Relaxed structures: NaTbO2

In NaTbO2, every Tb atom was replaced by Y or Gd. Each began in the structure of NaTbO2, and the atoms and the lattice relaxed within its symmetry.

NaYO2 (R-3m), relaxed in PBEsol (VASP):
{"group": "R-3m", "cell": {"a": 3.387, "c": 16.507}, "sites": [["Na", "3a", 0, 0, 0], ["O", "6c", 0, 0, 0.2371], ["Y", "3b", 0, 0, 0.5]]}

NaGdO2 (R-3m), spin-polarized, relaxed in PBEsol (VASP):
{"group": "R-3m", "cell": {"a": 3.446, "c": 16.555}, "sites": [["Gd", "3b", 0, 0, 0.5], ["Na", "3a", 0, 0, 0], ["O", "6c", 0, 0, 0.238]]}

NaGdO2 (R-3m), spin-polarized, relaxed in r2SCAN (VASP):
{"group": "R-3m", "cell": {"a": 3.462, "c": 16.505}, "sites": [["Gd", "3b", 0, 0, 0.5], ["Na", "3a", 0, 0, 0], ["O", "6c", 0, 0, 0.2389]]}
